Relaxed structures: In2Ga14As15Se

A second Se atom was put on As sites at different distances from the first, in Se-doped InGa7As8. All runs used one cell of 32 atoms, in which the atoms and the lattice relaxed.

In2Ga14As15Se (P1), relaxed in PBEsol:
32
Lattice="7.4903 -2.0353 -0.0021 -0.0016 8.135 0.0054 1.0132 -2.0257 12.3493" pbc="T T T"
As 4.222 2.033 0.895
As 4.224 6.101 0.908
As 0.185 2.035 1.475
As 0.174 6.101 1.47
Ga 6.416 -2.032 2.035
Ga 6.408 2.028 2.036
Ga 2.401 2.038 2.575
Ga 2.391 6.103 2.568
As 2.593 -0.001 3.968
As 2.603 4.071 3.975
As 6.046 -2.024 4.446
As 6.042 2.024 4.448
Ga 4.805 0 5.073
Ga 4.825 4.068 5.069
Ga 0.731 0.1 5.568
Ga 0.731 3.982 5.566
As 0.89 2.042 7.03
Se 0.882 6.104 6.991
As 4.565 0.014 7.5
As 4.587 4.061 7.503
In 3.233 -2.034 8.296
In 3.177 2.041 8.266
Ga 6.657 0.003 8.765
Ga 6.628 4.077 8.842
As 6.87 -2.016 10.181
As 6.863 2.026 10.177
As 2.788 -2.031 10.849
As 2.807 2.045 10.838
Ga 1.542 0.015 11.408
Ga 1.531 4.065 11.405
Ga 5.045 -2.031 11.865
Ga 5.046 2.049 11.869

InGa7As7Se (P1), close pair, relaxed in PBEsol:
32
Lattice="7.5207 -2.038 0.0078 -0.0115 8.1091 0.0262 1.0447 -1.9883 12.4288" pbc="T T T"
As 4.236 2.023 0.931
As 4.236 6.072 0.947
As 0.183 2.037 1.487
As 0.166 6.086 1.489
Ga 6.424 2.023 2.071
Ga 6.426 6.075 2.08
Ga 2.397 2.028 2.589
Ga 2.383 6.087 2.586
As 2.591 -0.007 3.991
As 2.597 4.058 3.991
As 6.084 -2.005 4.477
As 6.072 2.009 4.494
Ga 4.834 4.056 5.019
Ga 4.803 -0.003 5.088
Ga 0.737 0.113 5.594
Ga 0.735 3.99 5.593
As 0.919 2.052 7.07
Se 0.883 6.094 7.057
As 4.647 0.034 7.532
Se 4.64 4.082 7.576
In 3.209 -1.928 8.397
In 3.172 1.985 8.358
Ga 6.73 0.015 8.831
Ga 6.736 4.079 8.993
As 6.922 -1.969 10.28
As 6.911 2 10.282
As 2.863 2.079 10.929
As 2.832 -1.998 10.958
Ga 1.574 0.059 11.496
Ga 1.548 4.072 11.502
Ga 5.095 -1.992 11.97
Ga 5.097 2.066 11.978

InGa7As7Se (P1), middle pair, relaxed in PBEsol:
32
Lattice="7.5008 -2.0312 -0.0156 0.0125 8.1709 0.0161 0.9938 -2.0166 12.3627" pbc="T T T"
As 4.212 2.062 0.904
As 4.213 6.123 0.91
As 0.177 2.043 1.497
As 0.174 6.131 1.492
Ga 6.408 2.058 2.029
Ga 6.412 6.145 2.038
Ga 2.399 2.055 2.594
Ga 2.393 6.138 2.588
As 2.595 -0.002 3.974
As 2.604 4.098 3.983
As 6.041 -2.024 4.438
As 6.032 2.05 4.448
Ga 4.812 0.009 5.077
Ga 4.826 4.109 5.081
Ga 0.723 0.103 5.558
Ga 0.719 4.012 5.558
As 0.87 2.055 7.016
Se 0.88 6.131 6.997
As 4.582 0.059 7.514
As 4.611 4.093 7.53
In 3.237 -2.008 8.221
In 3.155 2.081 8.237
Ga 6.682 0.032 8.767
Ga 6.663 4.108 8.869
As 6.873 -1.991 10.175
As 6.873 2.033 10.193
As 2.834 2.071 10.819
Se 2.771 -2.029 10.866
Ga 1.501 0.129 11.45
Ga 1.495 4.004 11.452
Ga 5.118 -2.003 11.918
Ga 5.06 2.08 11.881

InGa7As7Se (P1), far pair, relaxed in PBEsol:
32
Lattice="7.4289 -2.0825 0.0003 -0.0021 8.322 -0.0025 1.0058 -2.0849 12.2341" pbc="T T T"
As 4.192 2.072 0.867
As 4.178 6.251 0.854
As 0.207 2.079 1.444
Se 0.143 6.241 1.475
Ga 6.346 -1.985 2.019
Ga 6.354 1.979 2.023
Ga 2.404 2.077 2.572
Ga 2.452 6.244 2.611
As 2.549 0.008 3.923
As 2.544 4.153 3.916
As 5.971 -2.08 4.42
As 5.958 2.074 4.42
Ga 4.771 -0.009 5.011
Ga 4.776 4.163 4.989
Ga 0.701 4.067 5.541
Ga 0.711 0.094 5.556
As 0.882 2.09 6.95
Se 0.885 6.231 6.891
As 4.504 0.003 7.444
As 4.549 4.142 7.425
In 3.233 -2.105 8.214
In 3.169 2.09 8.186
Ga 6.606 -0.005 8.699
Ga 6.596 4.156 8.763
As 6.806 -2.07 10.052
As 6.804 2.061 10.065
As 2.747 -2.077 10.768
As 2.782 2.068 10.764
Ga 1.559 4.143 11.213
Ga 1.53 0.008 11.262
Ga 5.014 -2.08 11.757
Ga 5.025 2.072 11.786
